Relaxed structures: Ag4In7Bi

The amount of Cd in Ag4In7Bi was varied, by putting it in place of one In atom (site 2 of 5) in cells of 48 and 12 atoms. In each cell the atoms and the lattice relaxed.

Ag4In7Bi (Amm2), relaxed in PBE (our DFT code) (doubtful: the k-mesh, or the interpolation on it, may be too coarse):
{"group": "Amm2", "cell": {"a": 9.957, "b": 5.82, "c": 9.942}, "sites": [["Ag", "8f", 0.2432, 0.2482, 0.9968], ["Bi", "2b", 0.5, 0, 0.5996], ["In", "2a", 0, 0, 0.0984], ["In", "2a", 0, 0, 0.4054], ["In", "2b", 0.5, 0, 0.9181], ["In", "4c", 0.1546, 0, 0.7475], ["In", "4c", 0.3456, 0, 0.2482]]}

Ag4In7Bi (Amm2), relaxed in PW91 (VASP) (doubtful: the k-mesh, or the interpolation on it, may be too coarse):
{"group": "Amm2", "cell": {"a": 9.962, "b": 5.827, "c": 9.931}, "sites": [["Ag", "8f", 0.2431, 0.2482, 0.9968], ["Bi", "2b", 0.5, 0, 0.5997], ["In", "2a", 0, 0, 0.0984], ["In", "2a", 0, 0, 0.4055], ["In", "2b", 0.5, 0, 0.9184], ["In", "4c", 0.1544, 0, 0.7475], ["In", "4c", 0.3459, 0, 0.248]]}

Cd substituting for In (site 2 of 5) in Ag4In7Bi (Amm2), 3.57% Cd, relaxed in r2SCAN (our DFT code):
{"group": "Fmm2", "cell": {"a": 11.46, "b": 19.459, "c": 19.813}, "sites": [["Ag", "16e", 0.1237, 0.13, 0.7515], ["Ag", "16e", 0.1238, 0.1282, 0.2521], ["Ag", "16e", 0.126, 0.1288, 0.502], ["Ag", "16e", 0.126, 0.1272, 0.0015], ["Bi", "4a", 0, 0, 0.4504], ["Bi", "4a", 0, 0, 0.9439], ["Bi", "8d", 0.2423, 0, 0.7022], ["Cd", "4a", 0, 0, 0.7882], ["In", "4a", 0, 0, 0.2917], ["In", "8b", 0.25, 0.25, 0.2995], ["In", "8b", 0.25, 0.25, 0.4507], ["In", "8c", 0, 0.0781, 0.1253], ["In", "8c", 0, 0.0783, 0.6262], ["In", "8c", 0, 0.171, 0.876], ["In", "8c", 0, 0.1731, 0.3766], ["In", "8c", 0, 0.2491, 0.1992], ["In", "8c", 0, 0.2493, 0.0476], ["In", "8d", 0.2499, 0, 0.5423], ["In", "16e", 0.2479, 0.172, 0.1262], ["In", "16e", 0.25, 0.0783, 0.3753]]}

Cd substituting for In (site 2 of 5) in Ag4In7Bi (Amm2), 3.57% Cd, relaxed in PBE (our DFT code):
{"group": "Fmm2", "cell": {"a": 11.558, "b": 19.759, "c": 20.107}, "sites": [["Ag", "16e", 0.1236, 0.129, 0.7515], ["Ag", "16e", 0.1241, 0.1282, 0.2518], ["Ag", "16e", 0.1257, 0.1275, 0.0013], ["Ag", "16e", 0.1259, 0.1286, 0.5017], ["Bi", "4a", 0, 0, 0.4509], ["Bi", "4a", 0, 0, 0.9455], ["Bi", "8d", 0.2454, 0, 0.702], ["Cd", "4a", 0, 0, 0.7896], ["In", "4a", 0, 0, 0.2927], ["In", "8b", 0.25, 0.25, 0.2991], ["In", "8b", 0.25, 0.25, 0.4503], ["In", "8c", 0, 0.0776, 0.6259], ["In", "8c", 0, 0.0778, 0.1253], ["In", "8c", 0, 0.1713, 0.876], ["In", "8c", 0, 0.173, 0.3764], ["In", "8c", 0, 0.2495, 0.1996], ["In", "8c", 0, 0.2496, 0.0481], ["In", "8d", 0.2497, 0, 0.0426], ["In", "16e", 0.2492, 0.172, 0.1261], ["In", "16e", 0.2498, 0.0777, 0.8752]]}

Cd substituting for In (site 2 of 5) in Ag4In7Bi (Amm2), 14.3% Cd, relaxed in r2SCAN (our DFT code) (doubtful: the k-mesh, or the interpolation on it, may be too coarse):
12
Lattice="0 2.8171 -4.8926 0 -2.8171 -4.8926 -9.9116 0 0" pbc="T T T"
In 0 0 -8.837
In -6.521 0 -7.355
In -3.39 0 -7.355
In 0 0 -5.832
Ag -7.49 -1.418 -4.929
Ag -2.421 -1.418 -4.929
Ag -7.49 1.418 -4.929
Ag -2.421 1.418 -4.929
Bi -4.956 0 -3.908
In -8.395 0 -2.463
In -1.517 0 -2.463
Cd -4.956 0 -0.784

Cd substituting for In (site 2 of 5) in Ag4In7Bi (Amm2), 14.3% Cd, relaxed in PBE (our DFT code) (doubtful: the k-mesh, or the interpolation on it, may be too coarse):
12
Lattice="0 2.8478 -4.9548 0 -2.8478 -4.9548 -10.0682 0 0" pbc="T T T"
In 0 0 -8.961
In -6.615 0 -7.444
In -3.453 0 -7.444
In 0 0 -5.913
Ag -7.603 -1.432 -4.986
Ag -2.465 -1.432 -4.986
Ag -7.603 1.432 -4.986
Ag -2.465 1.432 -4.986
Bi -5.034 0 -3.96
In -8.533 0 -2.491
In -1.535 0 -2.491
Cd -5.034 0 -0.809

Cd substituting for In (site 2 of 5) in Ag4In7Bi (Amm2), 14.3% Cd, relaxed in PW91 (VASP) (doubtful: the k-mesh, or the interpolation on it, may be too coarse):
12
Lattice="0 2.8473 -4.9567 0 -2.8473 -4.9567 -10.0757 0 0" pbc="T T T"
In 0 0 -8.96
In -6.618 0 -7.445
In -3.457 0 -7.445
In 0 0 -5.917
Ag -7.612 -1.432 -4.986
Ag -2.464 -1.432 -4.986
Ag -7.612 1.432 -4.986
Ag -2.464 1.432 -4.986
Bi -5.038 0 -3.969
In -8.54 0 -2.49
In -1.536 0 -2.49
Cd -5.038 0 -0.819
